Computed properties of SrAuH3 (R3m)

This crystal was modelled from BaAuH3 (R3m) by replacing Ba by Sr.

How was it computed?
VASP relaxed the cell in HSE06, with PBE PAW potentials (H, Sr_sv, Au), a 520 eV cutoff, Gaussian smearing of 0.02 eV, 25% exact exchange screened at 0.2 1/Å, and energies, forces and stresses corrected to twice the k-points along each axis by r2SCAN's change. A copy was also relaxed with r2SCAN (VASP).

Computing times, on virtual CPUs of a shared Intel Xeon server
Method | k-points | One run
HSE06 (VASP) | 5×5×5 | 7 min on 2 CPUs
r2SCAN (VASP) | 6×6×6 | 66 s on 1 CPU
r2SCAN+rVV10 (VASP) | 6×6×6 | 56 s on 1 CPU
HSE12s (VASP) | 4×4×4 | 85 s on 6 CPUs
RPA@r2SCAN (VASP) | n/a | 25 min on 8 CPUs
One run is the wall time to compute the 5-atom cell from scratch, at fixed geometry with those k-points, plus any analysis of its bands, orbitals and charges, which differs between methods. Semilocal runs correct the energies, forces and stresses of HSE06 (VASP) and HSE12s (VASP) for a coarse k-mesh, and a single run's time leaves them out. The RPA's time for a cell covers about twenty starts of its program, on the primitive cell and several k-meshes, which count as one run.

A machine-learned potential finds that this structure, once disturbed, distorts and gains at least 6 meV per atom.

Where are the atoms?
data_SrAuH3
_symmetry_space_group_name_H-M 'R3m'
_symmetry_Int_Tables_number 160
_cell_length_a 5.514
_cell_length_b 5.514
_cell_length_c 8.313
_cell_angle_alpha 90
_cell_angle_beta 90
_cell_angle_gamma 120
loop_
_atom_site_label
_atom_site_fract_x
_atom_site_fract_y
_atom_site_fract_z
H1 0.5124 0.0247 0.0698
Sr1 0 0 0.9868
Au1 0 0 0.4163

What is known of its stability?
At 0 K, PBEsol in the program Quantum ESPRESSO finds it unstable against strain, though local-orbital LDA in the program SIESTA finds no imaginary vibration at the zone centre. The RPA's numerical error is about 5 meV per atom in a crystal with a clear gap and 15 in one without, or at times three times that, so it doesn't resolve smaller differences. In RPA@r2SCAN (VASP), at the HSE06 geometry, this crystal's formation energy from the elements is −0.290 eV/atom.

What does the calculation predict?
Band gap (eV): HSE06 gives 1.45, r2SCAN gives 1.09
Formation energy (eV/atom): HSE06 gives −0.338, r2SCAN gives −0.389
Volume per atom (Å³): HSE06 gives 14.59, r2SCAN gives 14.37
Harmonic-mean electron mass (m_e): r2SCAN gives 0.326

In HSE06 the gap is indirect; the valence edge is mainly Au d and H s. LDA in the program GPAW disagrees on the band gap, giving 0.00 eV. Local-orbital LDA in the program SIESTA disagrees on the band gap, giving 0.13 eV. The machine-learned potential PET-OMAD-S has no result, as it relaxes the parent to another structure.